Relaxed structures: PtPdAuBi

One point defect at a time was put into PtPdAuBi: Pd vacancy; Au vacancy; Bi vacancy. The perfect cell has 32 atoms. Its lattice was held, and the atoms relaxed.

PtPdAuBi (F-43m), relaxed in PBEsol:
{"group": "F-43m", "cell": {"a": 6.598}, "sites": [["Au", "4d", 0.25, 0.25, 0.75], ["Bi", "4c", 0.25, 0.25, 0.25], ["Pd", "4a", 0, 0, 0], ["Pt", "4b", 0, 0, 0.5]]}

A neutral Pd vacancy in PtPdAuBi (F-43m), 32-atom cell, relaxed in PBEsol:
{"group": "F-43m", "cell": {"a": 13.196}, "sites": [["Au", "16e", 0.124, 0.124, 0.124], ["Au", "16e", 0.1257, 0.1257, 0.6257], ["Bi", "16e", 0.1227, 0.1227, 0.8773], ["Bi", "16e", 0.1252, 0.1252, 0.3748], ["Pd", "4b", 0, 0, 0.5], ["Pd", "24g", 0.0005, 0.25, 0.25], ["Pt", "4c", 0.25, 0.25, 0.25], ["Pt", "4d", 0.25, 0.25, 0.75], ["Pt", "24f", 0, 0, 0.2504]]}

A neutral Au vacancy in PtPdAuBi (F-43m), 32-atom cell, relaxed in PBEsol:
31
Lattice="0 6.5978 6.5978 6.5978 0 6.5978 6.5978 6.5978 0" pbc="T T T"
Bi 4.929 4.96 1.624
Bi 1.704 1.587 1.782
Pt 3.292 3.375 3.283
Pt 6.514 6.597 3.283
Pd 3.428 6.461 3.449
Au 8.226 8.261 4.874
Bi 4.947 1.833 4.959
Bi 1.647 4.939 4.964
Bi 8.056 4.943 4.959
Bi 4.95 8.242 4.964
Pt 9.893 6.594 6.466
Pt 3.213 6.677 6.549
Pd 6.57 0.077 6.563
Pd 9.812 3.319 6.563
Pt 6.714 3.175 6.74
Pd 6.673 6.744 6.658
Pt 6.665 9.822 6.675
Pd 9.743 9.814 6.658
Bi 4.921 4.968 8.022
Au 8.25 5.018 8.269
Au 4.887 8.245 8.254
Au 11.469 8.237 8.269
Au 8.242 11.6 8.254
Bi 8.338 8.149 8.413
Pd 6.5 3.389 9.842
Pd 6.591 9.896 9.776
Pt 6.431 6.534 9.941
Pt 9.953 10.056 9.941
Pd 10.004 13.081 10.016
Au 8.225 8.261 11.46
Au 11.592 11.492 11.656

A neutral Bi vacancy in PtPdAuBi (F-43m), 32-atom cell, relaxed in PBEsol:
31
Lattice="0 6.5978 6.5978 6.5978 0 6.5978 6.5978 6.5978 0" pbc="T T T"
Pd 3.374 3.317 0.12
Pd 1.801 1.439 1.545
Bi 4.986 4.919 1.828
Pd 0.269 3.018 3.119
Pt 3.207 3.187 3.238
Pt 6.664 6.665 3.336
Pd 3.298 6.627 3.483
Au 5.003 4.836 4.909
Bi 4.912 1.641 4.971
Bi 1.616 4.829 4.984
Bi 8.294 4.944 4.966
Au 8.347 8.162 5.003
Bi 5.036 8.33 5.006
Pt 3.431 6.461 6.532
Pd 6.518 6.544 6.612
Pt 10.039 6.453 6.61
Pd 6.564 13.084 6.642
Pt 6.587 3.31 6.653
Pd 9.918 9.971 6.732
Pt 6.655 9.879 6.862
Bi 8.336 8.1 8.212
Au 8.256 4.921 8.27
Au 4.823 8.12 8.337
Au 11.61 8.202 8.259
Au 8.347 11.72 8.358
Bi 4.988 4.936 8.459
Pd 6.749 9.752 9.908
Pt 9.817 9.792 9.934
Pt 6.685 6.678 10.027
Au 11.657 11.403 11.526
Au 8.282 8.227 11.835
